Crystal record: Pd2Au3Bi2Si3 (P2/m)

Pd2Au3Bi2Si3 was modelled from Pd2Au3In2Sn3 (P2/m; itself made from Au3In2 by substitution) by replacing Sn by Si, then replacing In by Bi.

The geometry is from PBEsol (VASP, 500 eV cutoff) under symmetry constraints. Values from the machine-learned potential PET-OMat-S follow a separate relaxation.

Computing times, on virtual CPUs of a shared server
Method | k-points | One run
PBEsol (VASP) | 6×11×3 | 3.5 min on 2 CPUs
PET-OMat-S | n/a | under 1 s on 1 CPU
One run is the wall time to compute the 10-atom cell from scratch, at fixed geometry with those k-points, plus any analysis of its bands, orbitals and charges, which differs between methods.

The cell's proportions changed by 54% as it relaxed. A machine-learned potential finds that this structure, once disturbed, distorts and gains at least 85 meV per atom. The density of states is a broadened average over interpolated bands, and can be 20% or more from the value at the Fermi level itself.

{"space_group": "P2/m (No. 10)", "abc_angstrom": [5.792, 3.742, 9.337], "angles": [90, 107.99, 90], "sites": [["Pd", "2m", 0.1844, 0, 0.7622], ["Bi", "2n", 0.4152, 0.5, 0.2668], ["Si", "2n", 0.7252, 0.5, 0.0652], ["Si", "1f", 0, 0.5, 0.5], ["Au", "2m", 0.2576, 0, 0.4758], ["Au", "1a", 0, 0, 0]]}

Property | Method and value
Formation energy (eV/atom) | PBEsol gives −0.075, PET-OMat-S gives −0.048
Volume per atom (Å³) | PBEsol gives 19.25, PET-OMat-S gives 20.00
Density of states at E_F (states/eV per atom) | PBEsol gives 0.32

It has no band gap in PBEsol.

At 0 K, PET-OMat-S finds it unstable, with imaginary vibration at the zone centre (down to 81i cm⁻¹).